Crystal record: Sc2GeSb2S7 (P-3m1)

Sc2GeSb2S7 was built from Sc2GeSb2Te7 (P-3m1; itself made from GeSb4Te7 by substitution) by replacing Te by S.

Structure relaxed by rev-vdW-DF2 in the program VASP. Also run on that structure: the hybrid HSEsol (VASP) and r2SCAN (GPAW).

Computing times, on virtual CPUs of a shared server
Method | k-points | One run
rev-vdW-DF2 (VASP) | 8×8×1 | not given
r2SCAN (GPAW) | 8×8×1 | 24 min on 8 CPUs
HSEsol (VASP) | 5×5×1 | not given
One run is the wall time to compute the 12-atom cell from scratch, at fixed geometry with those k-points, plus any analysis of its bands, orbitals and charges, which differs between methods.

The HSEsol k-mesh misses a band edge, which was reached by a step of 0.10 eV along the rev-vdW-DF2 bands. The formation energy's elemental references include the S8 molecule. In rev-vdW-DF2, the valence edge lies off the points of symmetry and was only roughly located, which at times puts the hole mass 10% or more off.

Band gap (eV): rev-vdW-DF2 gives 0.71, HSEsol gives 1.02, r2SCAN gives 0.84
Formation energy (eV/atom): rev-vdW-DF2 gives −1.030
Volume per atom (Å³): rev-vdW-DF2 gives 22.36
Harmonic-mean electron mass (m_e): rev-vdW-DF2 gives 0.483
Harmonic-mean hole mass (m_e): rev-vdW-DF2 gives 0.74

In rev-vdW-DF2 the gap is indirect; the valence edge is mainly S p and Sb s; the conduction edge is mainly Ge p and Sc d.

The crystal is trigonal (P-3m1). Its primitive cell in fractional coordinates:
a, b, c = 3.807, 3.807, 21.379 Å; α, β, γ = 90°, 90°, 120°
Sc 0.3333 0.6667 0.3471
Sc 0.6667 0.3333 0.6529
Ge 0 0 0.5
Sb 0.6667 0.3333 0.9133
Sb 0.3333 0.6667 0.0867
S 0.3333 0.6667 0.8434
S 0.6667 0.3333 0.1566
S 0 0 0.7077
S 0.6667 0.3333 0.4256
S 0.3333 0.6667 0.5744
S 0 0 0
S 0 0 0.2923

Sc has 6 S at 2.49 to 2.77 Å; Ge has 6 S at 2.71 Å; Sb has 6 S at 2.66 to 2.88 Å.